Relaxed structures: CuZnSe2

In CuZnSe2, every Zn atom was replaced by Mg or Cd. Each began in the structure of CuZnSe2, and the atoms and the lattice relaxed within its symmetry.

CuZnSe2 (R3m), relaxed in r2SCAN (VASP):
{"group": "R3m", "cell": {"a": 3.915, "c": 19.365}, "sites": [["Cu", "3a", 0, 0, 0.0014], ["Se", "3a", 0, 0, 0.3727], ["Se", "3a", 0, 0, 0.8771], ["Zn", "3a", 0, 0, 0.4988]]}

CuCdSe2 (R3m), relaxed in r2SCAN (VASP):
{"group": "R3m", "cell": {"a": 4.055, "c": 20.383}, "sites": [["Cd", "3a", 0, 0, 0.5047], ["Cu", "3a", 0, 0, 0.9973], ["Se", "3a", 0, 0, 0.1147], ["Se", "3a", 0, 0, 0.6333]]}

CuCdSe2 (R3m), held on the lattice of CuZnSe2, relaxed in r2SCAN (VASP):
{"group": "R3m", "cell": {"a": 3.915, "c": 19.372}, "sites": [["Cd", "3a", 0, 0, 0.5059], ["Cu", "3a", 0, 0, 0.9946], ["Se", "3a", 0, 0, 0.1139], ["Se", "3a", 0, 0, 0.6355]]}

CuCdSe2 (R3m), held on the lattice of CuZnSe2, relaxed in PBEsol (VASP):
{"group": "R3m", "cell": {"a": 3.891, "c": 19.241}, "sites": [["Cd", "3a", 0, 0, 0.4937], ["Cu", "3a", 0, 0, 0.006], ["Se", "3a", 0, 0, 0.3639], ["Se", "3a", 0, 0, 0.8864]]}
